Relaxed structures: CsRbAg6Te4

A uniaxial stress strained CsRbAg6Te4 along [001]. Positive strain is tensile. Indices refer to the conventional cell of the ordered crystal (C2/m). On the hexagonal axes of the simpler crystal in which Cs and Rb aren't told apart, [001] is of the type <10-10>. The atoms and the rest of the lattice relaxed, so that the only stress is the imposed one.

CsRbAg6Te4 (C2/m), -1.6% uniaxial strain along [001], relaxed in HSE06:
{"group": "C2/m", "cell": {"a": 17.959, "b": 6.189, "c": 10.489, "beta": 125.13}, "sites": [["Ag", "4e", 0.25, 0.25, 0], ["Ag", "4f", 0.25, 0.25, 0.5], ["Ag", "4i", 0.2465, 0.5, 0.2444], ["Cs", "2a", 0, 0, 0], ["Rb", "2d", 0, 0.5, 0.5], ["Te", "4i", 0.1121, 0.5, 0.9397], ["Te", "4i", 0.1152, 0, 0.4544]]}

CsRbAg6Te4 (C2/m), -1.6% uniaxial strain along [001], relaxed in PBEsol:
{"group": "C2/m", "cell": {"a": 17.308, "b": 5.954, "c": 10.074, "beta": 124.73}, "sites": [["Ag", "4e", 0.25, 0.25, 0], ["Ag", "4f", 0.25, 0.25, 0.5], ["Ag", "4i", 0.2463, 0.5, 0.2449], ["Cs", "2a", 0, 0, 0], ["Rb", "2d", 0, 0.5, 0.5], ["Te", "4i", 0.1057, 0.5, 0.9339], ["Te", "4i", 0.1085, 0, 0.4486]]}

CsRbAg6Te4 (C2/m), -1.6% uniaxial strain along [001], relaxed in r2SCAN:
{"group": "C2/m", "cell": {"a": 17.944, "b": 6.0, "c": 10.158, "beta": 123.73}, "sites": [["Ag", "4e", 0.25, 0.25, 0], ["Ag", "4f", 0.25, 0.25, 0.5], ["Ag", "4i", 0.2455, 0.5, 0.244], ["Cs", "2a", 0, 0, 0], ["Rb", "2d", 0, 0.5, 0.5], ["Te", "4i", 0.1104, 0.5, 0.937], ["Te", "4i", 0.1138, 0, 0.4547]]}

CsRbAg6Te4 (C2/m), -0.8% uniaxial strain along [001], relaxed in HSE06:
{"group": "C2/m", "cell": {"a": 18.019, "b": 6.17, "c": 10.575, "beta": 125.68}, "sites": [["Ag", "4e", 0.25, 0.25, 0], ["Ag", "4f", 0.25, 0.25, 0.5], ["Ag", "4i", 0.2466, 0.5, 0.2443], ["Cs", "2a", 0, 0, 0], ["Rb", "2d", 0, 0.5, 0.5], ["Te", "4i", 0.1118, 0.5, 0.9392], ["Te", "4i", 0.1151, 0, 0.4541]]}

CsRbAg6Te4 (C2/m), -0.8% uniaxial strain along [001], relaxed in PBEsol:
{"group": "C2/m", "cell": {"a": 17.372, "b": 5.933, "c": 10.156, "beta": 125.38}, "sites": [["Ag", "4e", 0.25, 0.25, 0], ["Ag", "4f", 0.25, 0.25, 0.5], ["Ag", "4i", 0.2464, 0.5, 0.2448], ["Cs", "2a", 0, 0, 0], ["Rb", "2d", 0, 0.5, 0.5], ["Te", "4i", 0.1053, 0.5, 0.933], ["Te", "4i", 0.1082, 0, 0.4477]]}

CsRbAg6Te4 (C2/m), -0.8% uniaxial strain along [001], relaxed in r2SCAN:
{"group": "C2/m", "cell": {"a": 18.0, "b": 5.98, "c": 10.241, "beta": 124.33}, "sites": [["Ag", "4e", 0.25, 0.25, 0], ["Ag", "4f", 0.25, 0.25, 0.5], ["Ag", "4i", 0.2456, 0.5, 0.2439], ["Cs", "2a", 0, 0, 0], ["Rb", "2d", 0, 0.5, 0.5], ["Te", "4i", 0.1101, 0.5, 0.9364], ["Te", "4i", 0.1135, 0, 0.4541]]}

CsRbAg6Te4 (C2/m), +0.8% uniaxial strain along [001], relaxed in HSE06:
{"group": "C2/m", "cell": {"a": 18.005, "b": 6.139, "c": 10.746, "beta": 126.27}, "sites": [["Ag", "4e", 0.25, 0.25, 0], ["Ag", "4f", 0.25, 0.25, 0.5], ["Ag", "4i", 0.2468, 0.5, 0.2497], ["Cs", "2a", 0, 0, 0], ["Rb", "2d", 0, 0.5, 0.5], ["Te", "4i", 0.1112, 0.5, 0.2841], ["Te", "4i", 0.1147, 0, 0.7759]]}

CsRbAg6Te4 (C2/m), +0.8% uniaxial strain along [001], relaxed in PBEsol:
{"group": "C2/m", "cell": {"a": 17.354, "b": 5.898, "c": 10.321, "beta": 126.04}, "sites": [["Ag", "4e", 0.25, 0.25, 0], ["Ag", "4f", 0.25, 0.25, 0.5], ["Ag", "4i", 0.2466, 0.5, 0.2487], ["Cs", "2a", 0, 0, 0], ["Rb", "2d", 0, 0.5, 0.5], ["Te", "4i", 0.1044, 0.5, 0.2776], ["Te", "4i", 0.1075, 0, 0.769]]}

CsRbAg6Te4 (C2/m), +0.8% uniaxial strain along [001], relaxed in r2SCAN:
{"group": "C2/m", "cell": {"a": 17.974, "b": 5.947, "c": 10.407, "beta": 124.95}, "sites": [["Ag", "4e", 0.25, 0.25, 0], ["Ag", "4f", 0.25, 0.25, 0.5], ["Ag", "4i", 0.2458, 0.5, 0.2481], ["Cs", "2a", 0, 0, 0], ["Rb", "2d", 0, 0.5, 0.5], ["Te", "4i", 0.1093, 0.5, 0.2837], ["Te", "4i", 0.113, 0, 0.7732]]}

CsRbAg6Te4 (C2/m), +1.6% uniaxial strain along [001], relaxed in HSE06:
{"group": "C2/m", "cell": {"a": 17.962, "b": 6.126, "c": 10.832, "beta": 126.43}, "sites": [["Ag", "4e", 0.25, 0.25, 0], ["Ag", "4f", 0.25, 0.25, 0.5], ["Ag", "4i", 0.2469, 0.5, 0.2501], ["Cs", "2a", 0, 0, 0], ["Rb", "2d", 0, 0.5, 0.5], ["Te", "4i", 0.1109, 0.5, 0.2839], ["Te", "4i", 0.1146, 0, 0.7758]]}

CsRbAg6Te4 (C2/m), +1.6% uniaxial strain along [001], relaxed in PBEsol:
{"group": "C2/m", "cell": {"a": 17.29, "b": 5.883, "c": 10.403, "beta": 126.15}, "sites": [["Ag", "4e", 0.25, 0.25, 0], ["Ag", "4f", 0.25, 0.25, 0.5], ["Ag", "4i", 0.2467, 0.5, 0.2491], ["Cs", "2a", 0, 0, 0], ["Rb", "2d", 0, 0.5, 0.5], ["Te", "4i", 0.104, 0.5, 0.2776], ["Te", "4i", 0.1072, 0, 0.7691]]}

CsRbAg6Te4 (C2/m), +1.6% uniaxial strain along [001], relaxed in r2SCAN:
{"group": "C2/m", "cell": {"a": 17.912, "b": 5.933, "c": 10.49, "beta": 125.07}, "sites": [["Ag", "4e", 0.25, 0.25, 0], ["Ag", "4f", 0.25, 0.25, 0.5], ["Ag", "4i", 0.2458, 0.5, 0.2485], ["Cs", "2a", 0, 0, 0], ["Rb", "2d", 0, 0.5, 0.5], ["Te", "4i", 0.1089, 0.5, 0.2836], ["Te", "4i", 0.1127, 0, 0.7732]]}

CsRbAg6Te4 (C2/m), +1.6% uniaxial strain along [001], other dimensions held, relaxed in HSE06:
{"group": "C2/m", "cell": {"a": 18.144, "b": 6.155, "c": 10.833, "beta": 126.57}, "sites": [["Ag", "4e", 0.25, 0.25, 0], ["Ag", "4f", 0.25, 0.25, 0.5], ["Ag", "4i", 0.2469, 0.5, 0.2501], ["Cs", "2a", 0, 0, 0], ["Rb", "2d", 0, 0.5, 0.5], ["Te", "4i", 0.1123, 0.5, 0.284], ["Te", "4i", 0.1158, 0, 0.776]]}

CsRbAg6Te4 (C2/m), +1.6% uniaxial strain along [001], other dimensions held, relaxed in PBEsol:
{"group": "C2/m", "cell": {"a": 17.516, "b": 5.914, "c": 10.404, "beta": 126.39}, "sites": [["Ag", "4e", 0.25, 0.25, 0], ["Ag", "4f", 0.25, 0.25, 0.5], ["Ag", "4i", 0.2468, 0.5, 0.2491], ["Cs", "2a", 0, 0, 0], ["Rb", "2d", 0, 0.5, 0.5], ["Te", "4i", 0.1056, 0.5, 0.2774], ["Te", "4i", 0.1087, 0, 0.7691]]}

CsRbAg6Te4 (C2/m), +1.6% uniaxial strain along [001], other dimensions held, relaxed in r2SCAN:
{"group": "C2/m", "cell": {"a": 18.128, "b": 5.962, "c": 10.49, "beta": 125.28}, "sites": [["Ag", "4e", 0.25, 0.25, 0], ["Ag", "4f", 0.25, 0.25, 0.5], ["Ag", "4i", 0.2461, 0.5, 0.2487], ["Cs", "2a", 0, 0, 0], ["Rb", "2d", 0, 0.5, 0.5], ["Te", "4i", 0.1104, 0.5, 0.2835], ["Te", "4i", 0.114, 0, 0.7733]]}
